MoPN3 (Amm2)

MoPN3 was built from TiPN3 (Amm2) by replacing Ti by Mo.

Method
The geometry is from PBEsol (VASP, 520 eV cutoff) under symmetry constraints. Values from the machine-learned potential PET-OMAD-S follow a separate relaxation.

Computing times, on virtual CPUs of a shared server
Method | k-points | One run
PBEsol (VASP) | 13×8×8 | 3.2 min on 1 CPU
PET-OMAD-S | n/a | under 1 s on 1 CPU
One run is the wall time to compute the 5-atom cell from scratch, at fixed geometry with those k-points, plus any analysis of its bands, orbitals and charges, which differs between methods.

The density of states is a broadened average over interpolated bands, and can be 20% or more from the value at the Fermi level itself. The orbitals' densities at the program's own Fermi level add up to more than the PBEsol density of states. Two such values in three are over 10% too low, and some by half. The formation energy's elemental references include orthorhombic P.

Structure
The crystal is orthorhombic (Amm2). Its primitive cell in fractional coordinates:
a, b, c = 2.746, 5.248, 5.248 Å; α, β, γ = 60.89°, 90°, 90°
N 0.5 0.7242 0.2369
N 0 0.1838 0.1838
N 0.5 0.2369 0.7242
P 0.5 0.0765 0.0765
Mo 0 0.4067 0.4067

Properties
Formation energy (eV/atom): PBEsol gives −0.454, PET-OMAD-S gives −0.401
Volume per atom (Å³): PBEsol gives 13.22, PET-OMAD-S gives 13.26
Bulk modulus (GPa): PET-OMAD-S gives 201
Density of states at E_F (states/eV per atom): PBEsol gives 0.18

It has no band gap in PBEsol, and the states at the Fermi level are mainly Mo d. Local-orbital LDA in the program SIESTA disagrees on the formation energy, giving −0.803 eV/atom.

Stability
At 0 K, PET-OMAD-S finds no imaginary vibration in a supercell of 80 atoms.